Monoclinic ScVO2F2 from first principles

The starting structure is that of SbFeO2F2 (C2/c), with Fe replaced by V, and Sb replaced by Sc.

Method
VASP relaxed the atoms and the lattice in PBE+U, with PBE PAW potentials (O, F, Sc_sv, V_pv), a 520 eV cutoff, Gaussian smearing of 0.05 eV, U = 3.25 eV on V d and 5×5×4 k-points along the computed cell's own vectors. r2SCAN was run once at that geometry, with no U, from the same starting spins. The spins are collinear and spin–orbit coupling is left out, so no moment has an orbital part. An atom's moment is the part within a sphere round it, so the atoms' moments needn't add up to the cell's. In a test, such moments on V to Ni lay typically 0.2 to 0.4 μB from measured ordered moments. In a test, a search of spin orders like the one below ended with antiparallel spins for three in four known antiferromagnets, and with parallel ones for seven in eight ferromagnets.

Computing times, on virtual CPUs of a shared Intel Xeon server
Method | k-points | Work | Runs | Total CPU time
PBE+U (VASP) | 5×5×4 | 1 cell of 12 atoms, relaxed | 7 | 7.5 h
r2SCAN (VASP) | 5×5×4 | 1 cell of 12 atoms, fixed geometry | 1 | 50 min
A total includes any relaxation, mostly from another method's geometry, and further runs for band edges, spin states, other properties or references, whose cells and meshes can differ.

The atoms moved far, or the cell changed much in shape, as it relaxed. So its bonds may not be those of the starting structure. The PBE+U formation energy is against the pure elements, each relaxed by the same method but with no U on V. It includes the fitted corrections of Wang et al. (2021) that the Materials Project uses: −0.687 eV for each O, −0.462 eV for each F and −1.700 eV for each V. In a test on known compounds, such values lay typically 0.05 eV per atom from measured enthalpies, and over 0.18 in one case of ten. It doesn't show whether the crystal is stable against other compounds.

Structure
The crystal is monoclinic (C2/c). Its 12-atom cell in fractional coordinates:
a, b, c = 6.296, 6.296, 5.753 Å; α, β, γ = 95.41°, 95.41°, 46.34°
O 0.9671 0.217 0.957
O 0.783 0.0329 0.543
O 0.0329 0.783 0.043
O 0.217 0.9671 0.457
F 0.7686 0.6149 0.301
F 0.3851 0.2314 0.199
F 0.2314 0.3851 0.699
F 0.6149 0.7686 0.801
Sc 0.8709 0.1291 0.25
Sc 0.1291 0.8709 0.75
V 0 0.5 0
V 0.5 0 0.5

Spin moments in μB, in the same order of atoms:
PBE+U: −0.02 −0.02 −0.02 −0.02 0.00 0.00 0.00 0.00 0.02 0.02 1.91 1.91
r2SCAN: −0.02 −0.02 −0.02 −0.02 0.01 0.01 0.01 0.01 0.03 0.03 1.88 1.88

Results
Net spin moment of the 12-atom cell: PBE+U gives 4.00 μB, r2SCAN gives 4.00 μB
Formation energy: PBE+U gives −3.330 eV/atom
Volume: PBE+U gives 13.68 Å³ per atom

In PBE+U the state given has parallel spins, and a gap at the computed k-points. Its spins started with sizes of 3 μB on V. The crystal was first relaxed from a start with parallel spins, and two other patterns of signs were then tried at that geometry. The first state is the one given. The nearest other had antiparallel spins that cancel, and lay within 1 meV per atom of V of it, above or below. So small a difference leaves the true order open. The relaxation kept the symmetry of the atoms and their starting spins. Any distortions of under 0.02 Å were then averaged out.